Mn2AlSb (P21)

The starting structure is that of CoSi (P2_13), with Co replaced by Mn and Si replaced by equal parts of Al and Sb in one ordered arrangement.

The geometry is from PBE (420 eV cutoff) under symmetry constraints. Single-point runs followed with r2SCAN. Values from the machine-learned potential SevenNet-0 follow a separate relaxation.

Computing times, on virtual CPUs of a shared Intel Xeon (Granite Rapids) server
Method | k-points | One run
PBE | 8×8×8 | 61 s on 16 CPUs
r2SCAN | 8×8×8 | 2.5 min on 8 CPUs
SevenNet-0 | n/a | under 1 s on 1 CPU
One run is the wall time to compute the 8-atom cell from scratch, at fixed geometry with those k-points, plus any analysis of its bands, orbitals and charges, which differs between methods.

The density of states is a broadened average over interpolated bands, and can be 20% or more from the value at the Fermi level itself. The formation energy's elemental references include antiferromagnetic fcc Mn. Bulk Mn2AlSb was computed with parallel spins. At its relaxed geometry under PBE, the lower of two antiparallel starts ends within 15 meV per magnetic atom, so the true order is left open.

The crystal is monoclinic (P21). Its primitive cell in POSCAR format:
Mn2AlSb
1.0
4.9435 0 0.0254
0 4.9924 0
0.0252 0 4.9379
Al Mn Sb
2 4 2
Direct
0.4117 0.6563 0.147
0.5883 0.1563 0.853
0.3942 0.1378 0.3589
0.1229 0.3593 0.8526
0.6058 0.6378 0.6411
0.8771 0.8593 0.1474
0.1009 0.8467 0.6705
0.8991 0.3467 0.3295

At 0 K, SevenNet-0 finds no imaginary vibration in a supercell of 64 atoms.

Property | PBE | SevenNet-0 | r2SCAN
Formation energy (eV/atom) | −0.007 | −0.053 | n/a
Spin moment per atom (μB) | 1.05 | n/a | 1.33
Volume per atom (Å³) | 15.23 | 15.00 | n/a
Bulk modulus (GPa) | n/a | 78 | n/a
Density of states at E_F (states/eV per atom) | 0.51 | n/a | 0.57

It has no band gap in PBE, and the states at the Fermi level are mainly Mn d.